Relaxed structures: GeSi3

In GeSi3, a fraction x of the Ge atoms was replaced by C. Every composition used one cell of 16 atoms with 4 of these sites, and the atoms and the lattice relaxed.

Ge3CSi12 (R3), relaxed in PBE (GPAW):
{"group": "R3", "cell": {"a": 9.245, "c": 11.464}, "sites": [["C", "3a", 0, 0, 0.0937], ["Ge", "3a", 0, 0, 0.4068], ["Ge", "3a", 0, 0, 0.6209], ["Ge", "3a", 0, 0, 0.9119], ["Si", "9b", 0.0379, 0.2701, 0.3702], ["Si", "9b", 0.0427, 0.2786, 0.8672], ["Si", "9b", 0.0778, 0.6916, 0.2946], ["Si", "9b", 0.132, 0.6866, 0.7901]]}

GeCSi6 (R3), relaxed in PBE (GPAW):
{"group": "R3", "cell": {"a": 8.927, "c": 5.714}, "sites": [["C", "3a", 0, 0, 0.1936], ["Ge", "3a", 0, 0, 0.8363], ["Si", "9b", 0.0134, 0.2289, 0.2433], ["Si", "9b", 0.101, 0.7123, 0.4134]]}

CSi3 (R-3), relaxed in PBE (GPAW):
{"group": "R-3", "cell": {"a": 8.25, "c": 5.56}, "sites": [["C", "6c", 0, 0, 0.1425], ["Si", "18f", 0.0193, 0.2375, 0.2322]]}
